Computed properties of B6N5Sb (Pmm2)

This crystal was built from B6N5P (Pmm2; itself made from BN by substitution) by replacing P by Sb.

Method
We optimised the atoms and lattice with plane-wave r2SCAN in VASP, keeping the symmetry. For comparison we relaxed it with PBEsol (VASP).

Computing times, on virtual CPUs of a shared Intel Xeon server
Method | k-points | One run
r2SCAN (VASP) | 12×4×8 | not given
r2SCAN (GPAW) | 12×4×8 | 5.9 min on 8 CPUs
PBEsol (VASP) | 12×4×8 | not given
SCAN (VASP) | 12×4×8 | not given
MS0 (VASP) | 12×4×8 | not given
HSE06 (VASP) | 12×4×8 | not given
One run is the wall time to compute the 12-atom cell from scratch, at fixed geometry with those k-points, plus any analysis of its bands, orbitals and charges, which differs between methods. HSE06 (VASP) takes its exact exchange from every second k-point along each axis.

A machine-learned potential finds that this structure, once disturbed, distorts and gains at least 262 meV per atom. The density of states is a broadened average over interpolated bands, and can be 20% or more from the value at the Fermi level itself.

Properties
Property | Method and value
Formation energy (eV/atom) | r2SCAN gives −0.473, PBEsol gives −0.537
Volume per atom (Å³) | r2SCAN gives 7.70, PBEsol gives 7.56
Density of states within 0.4 eV of E_F (states/eV per atom) | r2SCAN gives 0.10, PBEsol gives 0.11
Highest phonon at Γ (cm⁻¹) | PBEsol gives 1109

It has no band gap in r2SCAN. It has none in HSE06 either. The machine-learned potential SevenNet-0 has no result, as it relaxes the crystal to another structure.

Stability
At 0 K, PBEsol finds it unstable, with imaginary vibration at the zone centre (down to 538i cm⁻¹).

Structure
The crystal is orthorhombic (Pmm2). Its primitive cell in POSCAR format:
B6N5Sb
1.0
2.6339 0 0
0 9.2634 0
0 0 3.7854
B N Sb
6 5 1
Direct
0 0 0.9891
0.5 0.14 0.4876
0 0.2604 0.9648
0.5 0.5 0.6817
0 0.7396 0.9648
0.5 0.86 0.4876
0 0.1378 0.2438
0.5 0.2694 0.7519
0.5 0.7306 0.7519
0 0.8622 0.2438
0.5 0 0.74
0 0.5 0.1931